Tetragonal ZnCd4S5 from first principles

ZnCd4S5 was built from MgCd4Se5 (I-4; itself a constructed crystal) by replacing Mg by Zn, then replacing Se by S.

Method
Structure relaxed by HSE06 in the program VASP. Relaxed separately: r2SCAN (VASP) and the machine-learned potential PET-MAD-S 1.6.

Computing times, on virtual CPUs of a shared Intel Xeon server
Method | k-points | One run
HSE06 (VASP) | 2×2×2 | 5.5 min on 2 CPUs
r2SCAN (VASP) | 5×5×5 | 2.3 min on 6 CPUs
mBJ (VASP) | 5×5×5 | 5.4 min on 1 CPU
PET-MAD-S 1.6 | n/a | under 1 s on 1 CPU
One run is the wall time to compute the 10-atom cell from scratch, at fixed geometry with those k-points, plus any analysis of its bands, orbitals and charges, which differs between methods. Semilocal runs correct the energies, forces and stresses of HSE06 (VASP) for a coarse k-mesh, and a single run's time leaves them out.

The formation energy's elemental references include the S8 molecule. Optical values are for the mean permittivity over polarisations, from direct transitions, broadened by 0.1 eV or more, and lack excitons, local fields and phonons. They have a k-mesh of their own (8×8×8), which can leave them a few per cent off. For HSE06 they come from its own bands, often on a coarser mesh. The onset of absorption is not the band gap. In tests on known crystals, it was typically 23% too low in PBEsol and 8% too low in r2SCAN, but 9% too high with the hybrid HSE06. The HSE06 k-mesh is coarse, which can put its gap about 0.1 eV off.

Structure
The crystal is tetragonal (I-4). Its primitive cell in POSCAR format:
ZnCd4S5
1.0
-4.5795 4.5795 2.8957
4.5795 -4.5795 2.8957
4.5795 4.5795 -2.8957
Zn S Cd
1 5 4
Direct
0 0 0
0.75 0.25 0.5
0.3261 0.0432 0.9027
0.5766 0.6739 0.7171
0.1405 0.4234 0.0973
0.9568 0.8595 0.2829
0.6019 0.7961 0.3974
0.7955 0.3981 0.1941
0.3986 0.2045 0.6026
0.2039 0.6014 0.8059

Properties
Property | Method and value
Band gap (eV) | HSE06 gives 2.30, r2SCAN gives 1.69
Formation energy (eV/atom) | HSE06 gives −0.779, r2SCAN gives −0.828, PET-MAD-S 1.6 gives −0.864
Volume per atom (Å³) | HSE06 gives 24.29, r2SCAN gives 24.13, PET-MAD-S 1.6 gives 24.06
Onset of strong absorption (10 per μm), in eV | HSE06 gives 3.92, r2SCAN gives 3.28

In HSE06 the gap is direct; the valence edge is mainly S p; the conduction edge is mainly Cd s and S s. PBEsol+D3 in the program GPAW disagrees on the band gap, giving 1.07 eV. All-electron PBEsol in the program FLEUR disagrees on the band gap, giving 1.08 eV.

Experiment
A sample of this composition has been made, with a cell that fits P63mc (Raviprakash et al., 2009).

Stability
At 0 K, PET-MAD-S 1.6 finds no imaginary vibration in a supercell of 80 atoms.